Relaxed structures: VCo

In VCo, a fraction x of the Co atoms was replaced by Os. Every composition used one cell of 8 atoms with 4 of these sites, and the atoms and the lattice relaxed.

V4Co3Os (Im-3m), spin-polarized, relaxed in LDA (our DFT code):
{"group": "Im-3m", "cell": {"a": 5.742}, "sites": [["Co", "6b", 0, 0, 0.5], ["Os", "2a", 0, 0, 0], ["V", "8c", 0.25, 0.25, 0.25]]}

V4Co3Os (Im-3m), spin-polarized, relaxed in r2SCAN (our DFT code):
{"group": "Im-3m", "cell": {"a": 5.851}, "sites": [["Co", "6b", 0, 0, 0.5], ["Os", "2a", 0, 0, 0], ["V", "8c", 0.25, 0.25, 0.25]]}

V2CoOs (P4/mmm), spin-polarized, relaxed in PBEsol (VASP) (doubtful):
{"group": "P4/mmm", "cell": {"a": 4.119, "c": 2.979}, "sites": [["Co", "1b", 0, 0, 0.5], ["Os", "1d", 0.5, 0.5, 0.5], ["V", "2f", 0, 0.5, 0]]}

V2CoOs (P4/mmm), spin-polarized, relaxed in LDA (our DFT code) (doubtful):
{"group": "P4/mmm", "cell": {"a": 4.059, "c": 2.982}, "sites": [["Co", "1d", 0.5, 0.5, 0.5], ["Os", "1b", 0, 0, 0.5], ["V", "2f", 0, 0.5, 0]]}

V2CoOs (P4/mmm), spin-polarized, relaxed in r2SCAN (our DFT code) (doubtful):
{"group": "P4/mmm", "cell": {"a": 4.163, "c": 2.986}, "sites": [["Co", "1d", 0.5, 0.5, 0.5], ["Os", "1b", 0, 0, 0.5], ["V", "2f", 0, 0.5, 0]]}

V4CoOs3 (Im-3m), spin-polarized, relaxed in LDA (our DFT code):
{"group": "Im-3m", "cell": {"a": 5.882}, "sites": [["Co", "2a", 0, 0, 0], ["Os", "6b", 0, 0, 0.5], ["V", "8c", 0.25, 0.25, 0.25]]}

V4CoOs3 (Im-3m), spin-polarized, relaxed in r2SCAN (our DFT code) (doubtful):
{"group": "Im-3m", "cell": {"a": 5.971}, "sites": [["Co", "2a", 0, 0, 0], ["Os", "6b", 0, 0, 0.5], ["V", "8c", 0.25, 0.25, 0.25]]}

VOs (Pm-3m), relaxed in PBEsol (VASP):
{"group": "Pm-3m", "cell": {"a": 2.989}, "sites": [["Os", "1b", 0.5, 0.5, 0.5], ["V", "1a", 0, 0, 0]]}

VOs (Pm-3m), relaxed in LDA (our DFT code):
{"group": "Pm-3m", "cell": {"a": 2.968}, "sites": [["Os", "1b", 0.5, 0.5, 0.5], ["V", "1a", 0, 0, 0]]}
